Relaxed structures: Ti5Pt3

In Ti5Pt3, one Pt atom in 12 (next to 4 Pt and 8 Ti) was replaced by Co, Zn or Pd. All runs used one cell of 32 atoms, in which the atoms and the lattice relaxed.

Ti5Pt3 (Cmmm), relaxed in r2SCAN+rVV10:
{"group": "Cmmm", "cell": {"a": 7.825, "b": 8.182, "c": 3.904}, "sites": [["Pt", "2b", 0, 0.5, 0], ["Pt", "4j", 0, 0.2421, 0.5], ["Ti", "2a", 0, 0, 0], ["Ti", "4e", 0.25, 0.25, 0], ["Ti", "4h", 0.2323, 0.5, 0.5]]}

Ti5Pt3 (Cmmm), relaxed in HSE06:
{"group": "Cmmm", "cell": {"a": 7.774, "b": 8.18, "c": 3.943}, "sites": [["Pt", "2b", 0, 0.5, 0], ["Pt", "4j", 0, 0.2448, 0.5], ["Ti", "2a", 0, 0, 0], ["Ti", "4e", 0.25, 0.25, 0], ["Ti", "4h", 0.2335, 0.5, 0.5]]}

Co substituting for Pt (next to 4 Pt and 8 Ti) in Ti5Pt3 (Cmmm), 1 in 12, relaxed in r2SCAN:
{"group": "Immm", "cell": {"a": 7.809, "b": 8.242, "c": 15.56}, "sites": [["Co", "2b", 0, 0.5, 0.5], ["Pt", "2d", 0, 0.5, 0], ["Pt", "4j", 0, 0.5, 0.2498], ["Pt", "8l", 0, 0.2412, 0.1252], ["Pt", "8l", 0, 0.2426, 0.3762], ["Ti", "2a", 0, 0, 0], ["Ti", "2c", 0, 0, 0.5], ["Ti", "4i", 0, 0, 0.2425], ["Ti", "8k", 0.25, 0.25, 0.25], ["Ti", "8m", 0.2177, 0.5, 0.3825], ["Ti", "8m", 0.2348, 0.5, 0.1261], ["Ti", "8n", 0.2491, 0.2532, 0]]}

Co substituting for Pt (next to 4 Pt and 8 Ti) in Ti5Pt3 (Cmmm), 1 in 12, relaxed in PBEsol:
{"group": "Immm", "cell": {"a": 7.768, "b": 8.161, "c": 15.44}, "sites": [["Co", "2b", 0, 0.5, 0.5], ["Pt", "2d", 0, 0.5, 0], ["Pt", "4j", 0, 0.5, 0.2493], ["Pt", "8l", 0, 0.2424, 0.1246], ["Pt", "8l", 0, 0.2429, 0.3756], ["Ti", "2a", 0, 0, 0], ["Ti", "2c", 0, 0, 0.5], ["Ti", "4i", 0, 0, 0.2405], ["Ti", "8k", 0.25, 0.25, 0.25], ["Ti", "8m", 0.219, 0.5, 0.3826], ["Ti", "8m", 0.2377, 0.5, 0.1262], ["Ti", "8n", 0.2498, 0.2536, 0]]}

Co substituting for Pt (next to 4 Pt and 8 Ti) in Ti5Pt3 (Cmmm), 1 in 12, relaxed in r2SCAN+rVV10:
{"group": "Immm", "cell": {"a": 7.79, "b": 8.213, "c": 15.509}, "sites": [["Co", "2b", 0, 0.5, 0.5], ["Pt", "2d", 0, 0.5, 0], ["Pt", "4j", 0, 0.5, 0.2498], ["Pt", "8l", 0, 0.2414, 0.1251], ["Pt", "8l", 0, 0.2429, 0.3761], ["Ti", "2a", 0, 0, 0], ["Ti", "2c", 0, 0, 0.5], ["Ti", "4i", 0, 0, 0.2428], ["Ti", "8k", 0.25, 0.25, 0.25], ["Ti", "8m", 0.2185, 0.5, 0.3823], ["Ti", "8m", 0.2352, 0.5, 0.1261], ["Ti", "8n", 0.2495, 0.253, 0]]}

Co substituting for Pt (next to 4 Pt and 8 Ti) in Ti5Pt3 (Cmmm), 1 in 12, relaxed in HSE06:
{"group": "Immm", "cell": {"a": 7.728, "b": 8.188, "c": 15.735}, "sites": [["Co", "2b", 0, 0.5, 0.5], ["Pt", "2d", 0, 0.5, 0], ["Pt", "4j", 0, 0.5, 0.2507], ["Pt", "8l", 0, 0.2445, 0.1257], ["Pt", "8l", 0, 0.246, 0.3765], ["Ti", "2a", 0, 0, 0], ["Ti", "2c", 0, 0, 0.5], ["Ti", "4i", 0, 0, 0.2455], ["Ti", "8k", 0.25, 0.25, 0.25], ["Ti", "8m", 0.2209, 0.5, 0.3812], ["Ti", "8m", 0.2348, 0.5, 0.1258], ["Ti", "8n", 0.2495, 0.2515, 0]]}

Zn substituting for Pt (next to 4 Pt and 8 Ti) in Ti5Pt3 (Cmmm), 1 in 12, relaxed in r2SCAN:
{"group": "Immm", "cell": {"a": 7.932, "b": 8.14, "c": 15.598}, "sites": [["Pt", "2d", 0, 0.5, 0], ["Pt", "4j", 0, 0.5, 0.2522], ["Pt", "8l", 0, 0.2409, 0.1263], ["Pt", "8l", 0, 0.2461, 0.3778], ["Ti", "2a", 0, 0, 0], ["Ti", "2c", 0, 0, 0.5], ["Ti", "4i", 0, 0, 0.2578], ["Ti", "8k", 0.25, 0.25, 0.25], ["Ti", "8m", 0.2281, 0.5, 0.1247], ["Ti", "8m", 0.2371, 0.5, 0.3734], ["Ti", "8n", 0.2487, 0.2487, 0], ["Zn", "2b", 0, 0.5, 0.5]]}

Zn substituting for Pt (next to 4 Pt and 8 Ti) in Ti5Pt3 (Cmmm), 1 in 12, relaxed in PBEsol:
{"group": "Immm", "cell": {"a": 7.908, "b": 8.059, "c": 15.447}, "sites": [["Pt", "2d", 0, 0.5, 0], ["Pt", "4j", 0, 0.5, 0.2523], ["Pt", "8l", 0, 0.2413, 0.1266], ["Pt", "8l", 0, 0.2471, 0.3781], ["Ti", "2a", 0, 0, 0], ["Ti", "2c", 0, 0, 0.5], ["Ti", "4i", 0, 0, 0.2593], ["Ti", "8k", 0.25, 0.25, 0.25], ["Ti", "8m", 0.2291, 0.5, 0.1245], ["Ti", "8m", 0.2393, 0.5, 0.3733], ["Ti", "8n", 0.2482, 0.2483, 0], ["Zn", "2b", 0, 0.5, 0.5]]}

Zn substituting for Pt (next to 4 Pt and 8 Ti) in Ti5Pt3 (Cmmm), 1 in 12, relaxed in r2SCAN+rVV10:
{"group": "Immm", "cell": {"a": 7.914, "b": 8.112, "c": 15.542}, "sites": [["Pt", "2d", 0, 0.5, 0], ["Pt", "4j", 0, 0.5, 0.252], ["Pt", "8l", 0, 0.2411, 0.1263], ["Pt", "8l", 0, 0.2464, 0.3777], ["Ti", "2a", 0, 0, 0], ["Ti", "2c", 0, 0, 0.5], ["Ti", "4i", 0, 0, 0.2575], ["Ti", "8k", 0.25, 0.25, 0.25], ["Ti", "8m", 0.2288, 0.5, 0.1247], ["Ti", "8m", 0.2373, 0.5, 0.3735], ["Ti", "8n", 0.2488, 0.2487, 0], ["Zn", "2b", 0, 0.5, 0.5]]}

Zn substituting for Pt (next to 4 Pt and 8 Ti) in Ti5Pt3 (Cmmm), 1 in 12, relaxed in HSE06:
{"group": "Immm", "cell": {"a": 7.871, "b": 8.104, "c": 15.711}, "sites": [["Pt", "2d", 0, 0.5, 0], ["Pt", "4j", 0, 0.5, 0.2521], ["Pt", "8l", 0, 0.244, 0.1262], ["Pt", "8l", 0, 0.2473, 0.3769], ["Ti", "2a", 0, 0, 0], ["Ti", "2c", 0, 0, 0.5], ["Ti", "4i", 0, 0, 0.2553], ["Ti", "8k", 0.25, 0.25, 0.25], ["Ti", "8m", 0.2309, 0.5, 0.1247], ["Ti", "8m", 0.2359, 0.5, 0.3739], ["Ti", "8n", 0.2479, 0.2494, 0], ["Zn", "2b", 0, 0.5, 0.5]]}

Pd substituting for Pt (next to 4 Pt and 8 Ti) in Ti5Pt3 (Cmmm), 1 in 12, relaxed in r2SCAN:
{"group": "Immm", "cell": {"a": 7.868, "b": 8.216, "c": 15.608}, "sites": [["Pd", "2b", 0, 0.5, 0.5], ["Pt", "2d", 0, 0.5, 0], ["Pt", "4j", 0, 0.5, 0.2508], ["Pt", "8l", 0, 0.2417, 0.1254], ["Pt", "8l", 0, 0.2424, 0.3761], ["Ti", "2a", 0, 0, 0], ["Ti", "2c", 0, 0, 0.5], ["Ti", "4i", 0, 0, 0.2511], ["Ti", "8k", 0.25, 0.25, 0.25], ["Ti", "8m", 0.2311, 0.5, 0.1252], ["Ti", "8m", 0.2328, 0.5, 0.3746], ["Ti", "8n", 0.2489, 0.2505, 0]]}

Pd substituting for Pt (next to 4 Pt and 8 Ti) in Ti5Pt3 (Cmmm), 1 in 12, relaxed in PBEsol:
{"group": "Immm", "cell": {"a": 7.838, "b": 8.126, "c": 15.481}, "sites": [["Pd", "2b", 0, 0.5, 0.5], ["Pt", "2d", 0, 0.5, 0], ["Pt", "4j", 0, 0.5, 0.2507], ["Pt", "8l", 0, 0.2425, 0.1253], ["Pt", "8l", 0, 0.2432, 0.3759], ["Ti", "2a", 0, 0, 0], ["Ti", "2c", 0, 0, 0.5], ["Ti", "4i", 0, 0, 0.2512], ["Ti", "8k", 0.25, 0.25, 0.25], ["Ti", "8m", 0.2327, 0.5, 0.1251], ["Ti", "8m", 0.2345, 0.5, 0.3746], ["Ti", "8n", 0.2491, 0.2502, 0]]}

Pd substituting for Pt (next to 4 Pt and 8 Ti) in Ti5Pt3 (Cmmm), 1 in 12, relaxed in r2SCAN+rVV10:
{"group": "Immm", "cell": {"a": 7.851, "b": 8.187, "c": 15.554}, "sites": [["Pd", "2b", 0, 0.5, 0.5], ["Pt", "2d", 0, 0.5, 0], ["Pt", "4j", 0, 0.5, 0.2508], ["Pt", "8l", 0, 0.242, 0.1254], ["Pt", "8l", 0, 0.2427, 0.376], ["Ti", "2a", 0, 0, 0], ["Ti", "2c", 0, 0, 0.5], ["Ti", "4i", 0, 0, 0.2511], ["Ti", "8k", 0.25, 0.25, 0.25], ["Ti", "8m", 0.2316, 0.5, 0.1252], ["Ti", "8m", 0.2332, 0.5, 0.3746], ["Ti", "8n", 0.2489, 0.2503, 0]]}

Pd substituting for Pt (next to 4 Pt and 8 Ti) in Ti5Pt3 (Cmmm), 1 in 12, relaxed in HSE06:
{"group": "Immm", "cell": {"a": 7.787, "b": 8.184, "c": 15.743}, "sites": [["Pd", "2b", 0, 0.5, 0.5], ["Pt", "2d", 0, 0.5, 0], ["Pt", "4j", 0, 0.5, 0.2506], ["Pt", "8l", 0, 0.2448, 0.1254], ["Pt", "8l", 0, 0.2452, 0.3757], ["Ti", "2a", 0, 0, 0], ["Ti", "2c", 0, 0, 0.5], ["Ti", "4i", 0, 0, 0.2508], ["Ti", "8k", 0.25, 0.25, 0.25], ["Ti", "8m", 0.2334, 0.5, 0.1251], ["Ti", "8m", 0.2342, 0.5, 0.3746], ["Ti", "8n", 0.2488, 0.2505, 0]]}
